Relaxed structures: GaAlNAs

Biaxial strain was applied to GaAlNAs in the (001) plane. Positive strain is tensile. Indices refer to the conventional cell of the ordered crystal (Pmm2). On the tetragonal axes of the simpler crystal in which Al and Ga aren't told apart, (001) is of the type {001}. The atoms and the rest of the lattice relaxed, so that the only stress is the imposed one.

GaAlNAs (Pmm2), +0.75% biaxial strain in the (001) plane, relaxed in PBE (VASP):
{"group": "Pmm2", "cell": {"a": 3.548, "b": 3.705, "c": 5.075}, "sites": [["Al", "1d", 0.5, 0.5, 0.4369], ["As", "1c", 0.5, 0, 0.7414], ["Ga", "1a", 0, 0, 0.0579], ["N", "1b", 0, 0.5, 0.2638]]}

GaAlNAs (Pmm2), +1.5% biaxial strain in the (001) plane, relaxed in PBE (VASP):
{"group": "Pmm2", "cell": {"a": 3.574, "b": 3.733, "c": 5.03}, "sites": [["Al", "1d", 0.5, 0.5, 0.4363], ["As", "1c", 0.5, 0, 0.7412], ["Ga", "1a", 0, 0, 0.0578], ["N", "1b", 0, 0.5, 0.2647]]}

GaAlNAs (Pmm2), +2.25% biaxial strain in the (001) plane, relaxed in PBE (VASP):
{"group": "Pmm2", "cell": {"a": 3.6, "b": 3.76, "c": 4.983}, "sites": [["Al", "1d", 0.5, 0.5, 0.4356], ["As", "1c", 0.5, 0, 0.7411], ["Ga", "1a", 0, 0, 0.0578], ["N", "1b", 0, 0.5, 0.2656]]}

GaAlNAs (Pmm2), +2.25% biaxial strain in the (001) plane, other dimensions held, relaxed in PBE (VASP):
{"group": "Pmm2", "cell": {"a": 3.6, "b": 3.76, "c": 5.123}, "sites": [["Al", "1d", 0.5, 0.5, 0.4375], ["As", "1c", 0.5, 0, 0.7413], ["Ga", "1a", 0, 0, 0.0561], ["N", "1b", 0, 0.5, 0.265]]}
